Relaxed structures: Ba2Cu3BiO6

One point defect at a time was put into Ba2Cu3BiO6: Cu vacancy (10-fold site); Bi vacancy. The perfect cell has 48 atoms. Its lattice was held, and the atoms relaxed.

A neutral Cu vacancy (10-fold site) in Ba2Cu3BiO6 (P4/mmm), 48-atom cell, relaxed in r2SCAN:
{"group": "I4/mmm", "cell": {"a": 7.76, "c": 24.119}, "sites": [["Ba", "16m", 0.2479, 0.2479, 0.4038], ["Bi", "8f", 0.25, 0.25, 0.25], ["Cu", "2a", 0, 0, 0], ["Cu", "4c", 0, 0.5, 0], ["Cu", "4e", 0, 0, 0.1775], ["Cu", "4e", 0, 0, 0.3278], ["Cu", "8g", 0, 0.5, 0.1798], ["O", "4e", 0, 0, 0.0742], ["O", "4e", 0, 0, 0.4113], ["O", "8g", 0, 0.5, 0.0738], ["O", "16n", 0, 0.2507, 0.185], ["O", "16n", 0, 0.2542, 0.3142]]}

A neutral Cu vacancy (10-fold site) in Ba2Cu3BiO6 (P4/mmm), 48-atom cell, relaxed in PBEsol:
{"group": "I4/mmm", "cell": {"a": 7.72, "c": 23.918}, "sites": [["Ba", "16m", 0.2478, 0.2478, 0.4034], ["Bi", "8f", 0.25, 0.25, 0.25], ["Cu", "2a", 0, 0, 0], ["Cu", "4c", 0, 0.5, 0], ["Cu", "4e", 0, 0, 0.1763], ["Cu", "4e", 0, 0, 0.329], ["Cu", "8g", 0, 0.5, 0.1789], ["O", "4e", 0, 0, 0.0745], ["O", "4e", 0, 0, 0.4123], ["O", "8g", 0, 0.5, 0.0741], ["O", "16n", 0, 0.2504, 0.1843], ["O", "16n", 0, 0.2535, 0.3149]]}

A neutral Bi vacancy in Ba2Cu3BiO6 (P4/mmm), 48-atom cell, relaxed in r2SCAN:
{"group": "I4/mmm", "cell": {"a": 7.76, "c": 24.119}, "sites": [["Ba", "4e", 0, 0, 0.1456], ["Ba", "4e", 0, 0, 0.3484], ["Ba", "8g", 0, 0.5, 0.1536], ["Bi", "2b", 0, 0, 0.5], ["Bi", "4c", 0, 0.5, 0], ["Cu", "8f", 0.25, 0.25, 0.25], ["Cu", "16m", 0.245, 0.245, 0.0679], ["O", "16m", 0.2471, 0.2471, 0.3231], ["O", "16n", 0, 0.2468, 0.436], ["O", "16n", 0, 0.2667, 0.07]]}

A neutral Bi vacancy in Ba2Cu3BiO6 (P4/mmm), 48-atom cell, relaxed in PBEsol:
{"group": "I4/mmm", "cell": {"a": 7.72, "c": 23.918}, "sites": [["Ba", "4e", 0, 0, 0.145], ["Ba", "4e", 0, 0, 0.349], ["Ba", "8g", 0, 0.5, 0.1533], ["Bi", "2b", 0, 0, 0.5], ["Bi", "4c", 0, 0.5, 0], ["Cu", "8f", 0.25, 0.25, 0.25], ["Cu", "16m", 0.2449, 0.2449, 0.068], ["O", "16m", 0.2471, 0.2471, 0.3235], ["O", "16n", 0, 0.2463, 0.4353], ["O", "16n", 0, 0.2679, 0.0706]]}
